Computed properties of TiNbWAl (I4/mmm)

This crystal was modelled from Ti2WAl (P4/mmm) by replacing 50% of the Ti by Nb in an ordered pattern.

We optimised the atoms and lattice with plane-wave r2SCAN in our DFT code, keeping the symmetry. For comparison we relaxed it with the hybrid HSE06 (our DFT code) and PBEsol (our DFT code).

Computing times, on virtual CPUs of a shared AMD EPYC server
Method | k-points | One run
r2SCAN (our DFT code) | 9×9×9 | 62 s on 1 CPU
r2SCAN (VASP) | 9×9×9 | not given
PBEsol (our DFT code) | 9×9×9 | 37 s on 1 CPU
SCAN (VASP) | 9×9×9 | not given
rMS-RPBEl (VASP) | 9×9×9 | not given
HSE06 (our DFT code) | 7×7×7 | 68 s on 6 CPUs
RPA@r2SCAN (VASP) | n/a | not given
One run is the wall time to compute the 8-atom cell from scratch, at fixed geometry with those k-points, plus any analysis of its bands, orbitals and charges, which differs between methods. The RPA's time for a cell covers about twenty starts of its program, on the primitive cell and several k-meshes, which count as one run.

HSE06 tends to make a metal's bands too wide and its moments too large, so a GGA is often nearer to measurement. The density of states is a broadened average over interpolated bands, and can be 20% or more from the value at the Fermi level itself.

The crystal is tetragonal (I4/mmm). Its primitive cell in fractional coordinates:
a, b, c = 4.64, 4.64, 6.948 Å; α, β, γ = 109.51°, 109.51°, 90°
Al 0.25 0.75 0.5
Al 0.75 0.25 0.5
Nb 0.1209 0.1209 0.2418
Nb 0.3791 0.3791 0.7582
Ti 0.6204 0.6204 0.2408
Ti 0.8796 0.8796 0.7592
W 0 0.5 0
W 0.5 0 0

Property | Method and value
Formation energy (eV/atom) | r2SCAN gives −0.249, HSE06 gives −0.258, PBEsol gives −0.224
Volume per atom (Å³) | r2SCAN gives 16.49, HSE06 gives 16.38, PBEsol gives 16.16
Bulk modulus (GPa) | HSE06 gives 176, PBEsol gives 172
Density of states within 0.4 eV of E_F (states/eV per atom) | r2SCAN gives 0.56, HSE06 gives 0.42, PBEsol gives 0.60
Shear modulus (GPa) | HSE06 gives 59, PBEsol gives 72
Debye temperature from elasticity (K) | HSE06 gives 340, PBEsol gives 373

It has no band gap in r2SCAN, and the states at the Fermi level are mainly Ti d, Nb d and W d. It has none in HSE06 either.

At 0 K, r2SCAN finds no imaginary vibration at the zone centre. Its r2SCAN energy of mixing from Ti2WAl and Nb2WAl in the P4/mmm structure is −24 meV/atom. The RPA's numerical error is about 5 meV per atom in a crystal with a clear gap and 15 in one without, or at times three times that, so it doesn't resolve smaller differences. Between two structures, the frozen 4f shell of W can add up to 5 meV per atom for each 1% by which their volumes differ. In RPA@r2SCAN (VASP), at the r2SCAN geometry, this crystal's formation energy from the elements is −0.208 eV/atom, and its energy of mixing from Ti2WAl and Nb2WAl in the P4/mmm structure is −24.6 meV/atom.